Relaxed structures: Zn2SiO4

In Zn2SiO4, one Si atom in 6 was replaced by As or Se. All runs used one cell of 42 atoms, in which the atoms and the lattice relaxed.

Zn2SiO4 (I-42d), relaxed in r2SCAN+D4+SOC:
{"group": "I-42d", "cell": {"a": 6.993, "c": 6.424}, "sites": [["O", "16e", 0.0145, 0.1935, 0.8581], ["Si", "4a", 0, 0, 0], ["Zn", "8d", 0.1565, 0.75, 0.625]]}

Zn2SiO4 (I-42d), relaxed in PBE0-1/3:
{"group": "I-42d", "cell": {"a": 7.003, "c": 6.453}, "sites": [["O", "16e", 0.015, 0.692, 0.392], ["Si", "4a", 0, 0, 0], ["Zn", "8d", 0.1561, 0.25, 0.625]]}

As substituting for Si in Zn2SiO4 (I-42d), 1 in 6, relaxed in r2SCAN:
{"group": "I-4", "cell": {"a": 7.059, "c": 19.483}, "sites": [["As", "2a", 0, 0, 0], ["O", "8g", 0.0156, 0.3082, 0.8703], ["O", "8g", 0.0159, 0.1927, 0.7161], ["O", "8g", 0.0167, 0.1901, 0.3783], ["O", "8g", 0.0167, 0.2043, 0.0503], ["O", "8g", 0.0171, 0.3072, 0.5356], ["O", "8g", 0.0175, 0.3078, 0.2032], ["Si", "2c", 0, 0.5, 0.25], ["Si", "4e", 0, 0, 0.3304], ["Si", "4f", 0, 0.5, 0.5824], ["Zn", "8g", 0.1461, 0.7559, 0.457], ["Zn", "8g", 0.1561, 0.7487, 0.793], ["Zn", "8g", 0.1603, 0.7493, 0.129]]}

As substituting for Si in Zn2SiO4 (I-42d), 1 in 6, relaxed in PBEsol:
{"group": "I-4", "cell": {"a": 7.063, "c": 19.431}, "sites": [["As", "2c", 0, 0.5, 0.25], ["O", "8g", 0.0152, 0.8068, 0.1202], ["O", "8g", 0.0157, 0.694, 0.9663], ["O", "8g", 0.0161, 0.707, 0.3005], ["O", "8g", 0.0164, 0.6913, 0.6284], ["O", "8g", 0.0167, 0.8057, 0.7855], ["O", "8g", 0.0173, 0.8064, 0.4532], ["Si", "2b", 0, 0, 0.5], ["Si", "4e", 0, 0, 0.1677], ["Si", "4f", 0, 0.5, 0.5804], ["Zn", "8g", 0.1473, 0.2558, 0.7069], ["Zn", "8g", 0.157, 0.2487, 0.043], ["Zn", "8g", 0.1612, 0.2494, 0.3789]]}

As substituting for Si in Zn2SiO4 (I-42d), 1 in 6, relaxed in r2SCAN+D4+SOC:
{"group": "I-4", "cell": {"a": 7.038, "c": 19.428}, "sites": [["As", "2a", 0, 0, 0], ["O", "8g", 0.0149, 0.3075, 0.8704], ["O", "8g", 0.0152, 0.1933, 0.7161], ["O", "8g", 0.0159, 0.2054, 0.0502], ["O", "8g", 0.0159, 0.1907, 0.3781], ["O", "8g", 0.0163, 0.3064, 0.5357], ["O", "8g", 0.0169, 0.3071, 0.2033], ["Si", "2c", 0, 0.5, 0.25], ["Si", "4e", 0, 0, 0.3304], ["Si", "4f", 0, 0.5, 0.5824], ["Zn", "8g", 0.1465, 0.7558, 0.457], ["Zn", "8g", 0.1565, 0.7487, 0.7931], ["Zn", "8g", 0.1607, 0.7494, 0.1289]]}

Se substituting for Si in Zn2SiO4 (I-42d), 1 in 6, relaxed in r2SCAN:
{"group": "I-4", "cell": {"a": 7.037, "c": 19.657}, "sites": [["O", "8g", 0.0146, 0.7261, 0.3031], ["O", "8g", 0.0151, 0.8076, 0.1208], ["O", "8g", 0.0151, 0.6937, 0.9669], ["O", "8g", 0.0155, 0.6897, 0.6266], ["O", "8g", 0.0162, 0.8042, 0.7867], ["O", "8g", 0.0169, 0.8064, 0.4542], ["Se", "2c", 0, 0.5, 0.25], ["Si", "2b", 0, 0, 0.5], ["Si", "4e", 0, 0, 0.168], ["Si", "4f", 0, 0.5, 0.5791], ["Zn", "8g", 0.1411, 0.2558, 0.7062], ["Zn", "8g", 0.1556, 0.2483, 0.0438], ["Zn", "8g", 0.1599, 0.2479, 0.3798]]}

Se substituting for Si in Zn2SiO4 (I-42d), 1 in 6, relaxed in PBEsol:
{"group": "I-4", "cell": {"a": 7.044, "c": 19.592}, "sites": [["O", "8g", 0.0142, 0.7267, 0.3028], ["O", "8g", 0.0151, 0.8064, 0.1208], ["O", "8g", 0.0154, 0.6948, 0.9671], ["O", "8g", 0.0157, 0.6908, 0.6268], ["O", "8g", 0.0162, 0.803, 0.7865], ["O", "8g", 0.017, 0.8052, 0.4541], ["Se", "2c", 0, 0.5, 0.25], ["Si", "2b", 0, 0, 0.5], ["Si", "4e", 0, 0, 0.1682], ["Si", "4f", 0, 0.5, 0.579], ["Zn", "8g", 0.1425, 0.2558, 0.7062], ["Zn", "8g", 0.1562, 0.2482, 0.0438], ["Zn", "8g", 0.1603, 0.248, 0.3796]]}

Se substituting for Si in Zn2SiO4 (I-42d), 1 in 6, relaxed in r2SCAN+D4+SOC:
{"group": "I-4", "cell": {"a": 7.014, "c": 19.609}, "sites": [["O", "8g", 0.0132, 0.2275, 0.0527], ["O", "8g", 0.0141, 0.3068, 0.871], ["O", "8g", 0.0142, 0.1945, 0.7168], ["O", "8g", 0.0146, 0.1905, 0.3764], ["O", "8g", 0.0152, 0.3033, 0.5369], ["O", "8g", 0.0161, 0.3057, 0.2043], ["Se", "2a", 0, 0, 0], ["Si", "2c", 0, 0.5, 0.25], ["Si", "4e", 0, 0, 0.329], ["Si", "4f", 0, 0.5, 0.5819], ["Zn", "8g", 0.1415, 0.7559, 0.4562], ["Zn", "8g", 0.1561, 0.7483, 0.7939], ["Zn", "8g", 0.1603, 0.748, 0.1298]]}

Se substituting for Si in Zn2SiO4 (I-42d), 1 in 6, relaxed in PBE0-1/3:
{"group": "I-4", "cell": {"a": 7.032, "c": 19.676}, "sites": [["O", "8g", 0.0155, 0.1926, 0.7168], ["O", "8g", 0.0158, 0.3089, 0.8707], ["O", "8g", 0.0159, 0.2211, 0.0532], ["O", "8g", 0.0159, 0.1886, 0.3767], ["O", "8g", 0.0171, 0.3058, 0.5365], ["O", "8g", 0.0172, 0.3076, 0.2042], ["Se", "2a", 0, 0, 0], ["Si", "2c", 0, 0.5, 0.25], ["Si", "4e", 0, 0, 0.3292], ["Si", "4f", 0, 0.5, 0.582], ["Zn", "8g", 0.1412, 0.7551, 0.4561], ["Zn", "8g", 0.1553, 0.7484, 0.7937], ["Zn", "8g", 0.1594, 0.7473, 0.1296]]}
